Crystal record: La2PdAuAg4 (C2)

This crystal was built from LaAuAg2 (Ama2) by replacing 50% of the Au by Pd in an ordered pattern.

Method
The geometry is from PBEsol (our DFT code, 420 eV cutoff) under symmetry constraints. Values from the hybrid HSE06 (our DFT code), the machine-learned potential PET-OMat-S and TM (VASP) follow a separate relaxation.

Computing times, on virtual CPUs of a shared AMD EPYC server
Method | k-points | One run
PBEsol (our DFT code) | 6×8×8 | 1.8 min on 1 CPU
TM (VASP) | 6×8×8 | not given
r2SCAN (our DFT code) | 6×8×8 | 1.9 min on 1 CPU
HSE06 (our DFT code) | 5×7×7 | 96 s on 8 CPUs
PET-OMat-S | n/a | under 1 s on 1 CPU
One run is the wall time to compute the 8-atom cell from scratch, at fixed geometry with those k-points, plus any analysis of its bands, orbitals and charges, which differs between methods.

A machine-learned potential finds that this structure, once disturbed, distorts and gains at least 19 meV per atom. HSE06 tends to make a metal's bands too wide and its moments too large, so a GGA is often nearer to measurement. TM is Tao and Mo's meta-GGA, which comes from an expansion of the density matrix. The density of states is a broadened average over interpolated bands, and can be 20% or more from the value at the Fermi level itself.

Structure
The crystal is monoclinic (C2). Its primitive cell in POSCAR format:
La2PdAuAg4
1.0
5.8658 -0.0478 0
-0.0238 4.0397 3.4796
0.0238 -4.0397 3.4796
Ag La Pd Au
4 2 1 1
Direct
0 0.3095 0.3095
0.5 0.3015 0.3015
0.254 0.7887 0.2226
0.746 0.2226 0.7887
0.2433 0.2013 0.7949
0.7567 0.7949 0.2013
0 0.7071 0.7071
0.5 0.705 0.705

Properties
Property | PBEsol | HSE06 | PET-OMat-S | TM
Formation energy (eV/atom) | −0.370 | −0.427 | −0.397 | −0.314
Volume per atom (Å³) | 20.61 | 21.72 | 22.45 | 20.84
Bulk modulus (GPa) | 92 | n/a | n/a | n/a
Density of states within 0.4 eV of E_F (states/eV per atom) | 0.37 | 0.31 | n/a | 0.38
Shear modulus (GPa) | 21 | n/a | n/a | n/a
Debye temperature from elasticity (K) | 178 | n/a | n/a | n/a

It has no band gap in PBEsol. It has none in HSE06 either.

Stability
At 0 K, PBEsol finds no imaginary vibration at the zone centre, though PET-OMat-S finds it unstable, with imaginary vibration in a supercell of 64 atoms (down to 28i cm⁻¹).